Relaxed structures: Ba2LaFe3O9

One point defect at a time was put into Ba2LaFe3O9: O vacancy (site 2 of 2); Fe vacancy (site 1 of 2); La-on-Ba antisite. The perfect cell has 45 atoms. Its lattice was held, and the atoms relaxed.

Ba2LaFe3O9 (P-3m1), spin-polarized, relaxed in r2SCAN:
{"group": "P-3m1", "cell": {"a": 5.559, "c": 6.782}, "sites": [["Ba", "2d", "1/3", "2/3", 0.3374], ["Fe", "1b", 0, 0, 0.5], ["Fe", "2d", "1/3", "2/3", 0.8344], ["La", "1a", 0, 0, 0], ["O", "3e", 0, 0.5, 0], ["O", "6i", 0.1624, 0.3248, 0.6782]]}

Ba2LaFe3O9 (P-3m1), spin-polarized, relaxed in PBEsol:
{"group": "P-3m1", "cell": {"a": 5.464, "c": 6.666}, "sites": [["Ba", "2d", "1/3", "2/3", 0.3381], ["Fe", "1b", 0, 0, 0.5], ["Fe", "2d", "1/3", "2/3", 0.8347], ["La", "1a", 0, 0, 0], ["O", "3e", 0, 0.5, 0], ["O", "6i", 0.1624, 0.3247, 0.6774]]}

A neutral O vacancy (site 2 of 2) in Ba2LaFe3O9 (P-3m1), 45-atom cell, spin-polarized, relaxed in r2SCAN:
44
Lattice="5.5588 0 6.782 -2.7794 4.8141 6.782 -2.7794 -4.8141 6.782" pbc="T T T"
Fe 0.012 0.007 3.404
O -1.338 -0.763 4.62
O 1.389 -0.777 4.58
O 0.029 1.652 4.611
O -1.35 2.407 6.664
O -1.358 -2.345 6.804
La 0.015 -0.061 6.795
O 2.756 -0.036 6.765
La 5.473 0.026 6.883
Fe -0.044 -3.205 7.869
Fe -2.77 1.614 7.896
Fe 2.806 1.604 7.941
O -1.425 -4.001 8.945
O -1.357 0.808 8.932
O 1.386 0.819 8.949
O -2.771 3.253 8.927
O 0.011 -1.514 8.982
O 4.184 0.783 8.98
Ba -2.745 -1.596 9.051
Ba 2.764 -1.608 9.073
Ba -0.01 3.207 9.062
Fe -0.001 0.009 10.156
Ba 0.009 -3.21 11.283
Ba -2.759 1.649 11.259
Ba 2.767 1.552 11.282
O 2.85 -3.361 11.362
O -1.47 -0.779 11.398
O 1.327 -0.812 11.393
O 0.011 1.555 11.372
O 1.608 4.026 11.379
Fe 2.786 -1.615 12.444
Fe -2.68 -1.662 12.522
Fe 0.001 3.19 12.451
O -3.07 -0.059 13.377
La 0.085 0.015 13.539
O 1.423 -2.474 13.598
O -1.266 -2.286 13.643
O 2.696 0.01 13.596
O -1.432 2.347 13.558
O 1.374 2.381 13.585
O -1.435 0.747 15.649
O 0.074 -1.521 15.887
O 1.308 0.751 15.853
Fe -0.099 0.053 16.869

A neutral O vacancy (site 2 of 2) in Ba2LaFe3O9 (P-3m1), 45-atom cell, spin-polarized, relaxed in PBEsol:
44
Lattice="5.4641 0 6.6664 -2.732 4.732 6.6664 -2.732 -4.732 6.6664" pbc="T T T"
Fe 0.011 0.005 3.352
O -1.317 -0.764 4.527
O 1.358 -0.756 4.504
O -0.003 1.595 4.533
O -1.399 2.455 6.574
O 1.328 -2.354 6.651
O -1.368 -2.319 6.683
La 0.011 -0.042 6.677
O 2.733 -0.001 6.675
La 5.4 0.031 6.767
Fe -0.033 -3.141 7.733
Fe -2.739 1.585 7.76
Fe 2.746 1.57 7.797
O -1.407 -3.954 8.816
O 0.003 -1.541 8.818
O -1.321 0.784 8.77
O 1.346 0.766 8.82
O 4.134 0.764 8.824
O -2.733 3.183 8.813
Ba -2.71 -1.577 8.903
Ba 2.728 -1.582 8.929
Ba -0.012 3.149 8.921
Fe 0.005 -0.006 9.976
Ba 0.013 -3.161 11.083
Ba 2.717 1.54 11.079
Ba -2.706 1.61 11.063
O 2.805 -3.307 11.184
O -1.387 -0.773 11.184
O 1.336 -0.798 11.182
O 0.006 1.523 11.183
O 1.531 3.949 11.194
Fe 2.74 -1.577 12.241
Fe -2.631 -1.628 12.321
Fe -0.001 3.148 12.253
O -2.895 0.004 13.217
O 1.38 -2.38 13.347
La 0.059 0.011 13.302
O 2.694 0.023 13.337
O -1.286 -2.349 13.405
O 1.335 2.339 13.356
O -1.398 0.764 15.377
O 1.319 0.736 15.539
O 0.042 -1.537 15.557
Fe -0.105 0.049 16.572

A neutral Fe vacancy (site 1 of 2) in Ba2LaFe3O9 (P-3m1), 45-atom cell, spin-polarized, relaxed in r2SCAN:
{"group": "R-3", "cell": {"a": 9.628, "c": 20.346}, "sites": [["Ba", "18f", 0.0004, 0.6744, 0.4472], ["Fe", "6c", 0, 0, 0.1673], ["Fe", "18f", 0.0007, 0.6646, 0.612], ["La", "3a", 0, 0, 0], ["La", "6c", 0, 0, 0.3359], ["O", "9e", 0, 0.5, 0], ["O", "18f", 0.0017, 0.8398, 0.8914], ["O", "18f", 0.0025, 0.8201, 0.5673], ["O", "18f", 0.0032, 0.1619, 0.7734], ["O", "18f", 0.0065, 0.5048, 0.6642]]}

A neutral Fe vacancy (site 1 of 2) in Ba2LaFe3O9 (P-3m1), 45-atom cell, spin-polarized, relaxed in PBEsol:
{"group": "R-3", "cell": {"a": 9.464, "c": 19.999}, "sites": [["Ba", "18f", 0.0001, 0.3259, 0.5528], ["Fe", "6c", 0, 0, 0.1677], ["Fe", "18f", 0.0002, 0.3358, 0.3881], ["La", "3a", 0, 0, 0], ["La", "6c", 0, 0, 0.337], ["O", "9e", 0, 0.5, 0], ["O", "18f", 0.0016, 0.8222, 0.5664], ["O", "18f", 0.0018, 0.8386, 0.8919], ["O", "18f", 0.0027, 0.1645, 0.773], ["O", "18f", 0.006, 0.5012, 0.6653]]}

A neutral La-on-Ba antisite in Ba2LaFe3O9 (P-3m1), 45-atom cell, spin-polarized, relaxed in r2SCAN:
{"group": "R3", "cell": {"a": 9.628, "c": 20.346}, "sites": [["Ba", "3a", 0, 0, 0.2214], ["Ba", "3a", 0, 0, 0.8871], ["Ba", "9b", 0.0004, 0.3352, 0.4454], ["Fe", "3a", 0, 0, 0.0552], ["Fe", "3a", 0, 0, 0.3898], ["Fe", "3a", 0, 0, 0.7217], ["Fe", "9b", 0, 0.3335, 0.2781], ["Fe", "9b", 0.0021, 0.6673, 0.1663], ["La", "3a", 0, 0, 0.5564], ["La", "9b", 0.0001, 0.6654, 0.3327], ["O", "9b", 0.0029, 0.162, 0.6634], ["O", "9b", 0.003, 0.829, 0.1073], ["O", "9b", 0.005, 0.1699, 0.3343], ["O", "9b", 0.0097, 0.5093, 0.2252], ["O", "9b", 0.1605, 0.8267, 0.8931], ["O", "9b", 0.163, 0.669, 0.4395], ["O", "9b", 0.1652, 0.164, 0.4452], ["O", "9b", 0.1683, 0.4963, 0.6658], ["O", "9b", 0.1691, 0.8259, 0.2262]]}

A neutral La-on-Ba antisite in Ba2LaFe3O9 (P-3m1), 45-atom cell, spin-polarized, relaxed in PBEsol:
{"group": "R3", "cell": {"a": 9.464, "c": 19.999}, "sites": [["Ba", "3a", 0, 0, 0.2208], ["Ba", "3a", 0, 0, 0.887], ["Ba", "9b", 0.0004, 0.3349, 0.4457], ["Fe", "3a", 0, 0, 0.0549], ["Fe", "3a", 0, 0, 0.3894], ["Fe", "3a", 0, 0, 0.7219], ["Fe", "9b", 0.0001, 0.3336, 0.6116], ["Fe", "9b", 0.0016, 0.6673, 0.1663], ["La", "3a", 0, 0, 0.556], ["La", "9b", 0, 0.6661, 0.3329], ["O", "9b", 0.0009, 0.1618, 0.6637], ["O", "9b", 0.0024, 0.8294, 0.1075], ["O", "9b", 0.0031, 0.1688, 0.334], ["O", "9b", 0.0094, 0.509, 0.2255], ["O", "9b", 0.1609, 0.8274, 0.8926], ["O", "9b", 0.1626, 0.6684, 0.4402], ["O", "9b", 0.1655, 0.1649, 0.445], ["O", "9b", 0.1681, 0.8258, 0.2256], ["O", "9b", 0.1681, 0.4976, 0.6661]]}
